Relaxed structures: Sr2MgI6

In Sr2MgI6, every Mg atom was replaced by Ni, Cu, Zn or Cd. Each began in the structure of Sr2MgI6, and the atoms and the lattice relaxed within its symmetry.

Sr2MgI6 (C2/m), relaxed in rVV10 (our DFT code):
{"group": "C2/m", "cell": {"a": 15.859, "b": 4.545, "c": 10.652, "beta": 101.52}, "sites": [["I", "4i", 0.0213, 0, 0.2807], ["I", "4i", 0.1303, 0.5, 0.0058], ["I", "4i", 0.1762, 0.5, 0.63], ["Mg", "2a", 0, 0, 0], ["Sr", "4i", 0.1729, 0.5, 0.3189]]}

Sr2MgI6 (C2/m), relaxed in vdW-DF3-opt1 (Quantum ESPRESSO):
{"group": "C2/m", "cell": {"a": 15.86, "b": 4.475, "c": 10.558, "beta": 102.07}, "sites": [["I", "4i", 0.0215, 0, 0.2814], ["I", "4i", 0.1287, 0.5, 0.0067], ["I", "4i", 0.1779, 0.5, 0.6307], ["Mg", "2a", 0, 0, 0], ["Sr", "4i", 0.1719, 0.5, 0.3197]]}

Sr2NiI6 (C2/m), spin-polarized, relaxed in rVV10 (our DFT code):
{"group": "C2/m", "cell": {"a": 13.792, "b": 4.488, "c": 10.448, "beta": 92.42}, "sites": [["I", "4i", 0.0633, 0, 0.243], ["I", "4i", 0.1359, 0.5, 0.5601], ["I", "4i", 0.136, 0.5, 0.9518], ["Ni", "2a", 0, 0, 0], ["Sr", "4i", 0.244, 0.5, 0.2709]]}

Sr2CuI6 (C2/m), spin-polarized, unstable to distortion according to a learned potential, relaxed in rVV10 (our DFT code):
{"group": "C2/m", "cell": {"a": 13.875, "b": 4.591, "c": 10.289, "beta": 93.14}, "sites": [["Cu", "2a", 0, 0, 0], ["I", "4i", 0.0641, 0, 0.2413], ["I", "4i", 0.1378, 0.5, 0.5553], ["I", "4i", 0.143, 0.5, 0.9449], ["Sr", "4i", 0.2462, 0.5, 0.2631]]}

Sr2ZnI6 (C2/m), unstable to distortion according to a learned potential, relaxed in rVV10 (our DFT code):
{"group": "C2/m", "cell": {"a": 14.331, "b": 4.604, "c": 10.202, "beta": 93.6}, "sites": [["I", "4i", 0.0655, 0, 0.245], ["I", "4i", 0.139, 0.5, 0.5562], ["I", "4i", 0.1436, 0.5, 0.9427], ["Sr", "4i", 0.2459, 0.5, 0.2664], ["Zn", "2a", 0, 0, 0]]}

Sr2CdI6 (C2/m), relaxed in rVV10 (our DFT code):
{"group": "C2/m", "cell": {"a": 15.962, "b": 4.583, "c": 10.614, "beta": 101.41}, "sites": [["Cd", "2a", 0, 0, 0], ["I", "4i", 0.0174, 0, 0.2921], ["I", "4i", 0.1335, 0.5, 0.0097], ["I", "4i", 0.1842, 0.5, 0.6391], ["Sr", "4i", 0.1667, 0.5, 0.3245]]}

Sr2CdI6 (C2/m), relaxed in vdW-DF3-opt1 (Quantum ESPRESSO):
{"group": "C2/m", "cell": {"a": 15.949, "b": 4.507, "c": 10.533, "beta": 102.17}, "sites": [["Cd", "2a", 0, 0, 0], ["I", "4i", 0.0181, 0, 0.2895], ["I", "4i", 0.131, 0.5, 0.0099], ["I", "4i", 0.1846, 0.5, 0.6381], ["Sr", "4i", 0.1668, 0.5, 0.3241]]}

Sr2CdI6 (C2/m), held on the lattice of Sr2MgI6, relaxed in r2SCAN+rVV10 (our DFT code):
{"group": "C2/m", "cell": {"a": 16.019, "b": 4.514, "c": 10.677, "beta": 102.25}, "sites": [["Cd", "2a", 0, 0, 0], ["I", "4i", 0.0193, 0, 0.2855], ["I", "4i", 0.1309, 0.5, 0.0108], ["I", "4i", 0.1828, 0.5, 0.6338], ["Sr", "4i", 0.1683, 0.5, 0.3226]]}

Sr2CdI6 (C2/m), held on the lattice of Sr2MgI6, relaxed in rVV10 (our DFT code):
{"group": "C2/m", "cell": {"a": 15.859, "b": 4.545, "c": 10.652, "beta": 101.51}, "sites": [["Cd", "2a", 0, 0, 0], ["I", "4i", 0.0196, 0, 0.2904], ["I", "4i", 0.135, 0.5, 0.0077], ["I", "4i", 0.1791, 0.5, 0.6334], ["Sr", "4i", 0.1703, 0.5, 0.3214]]}
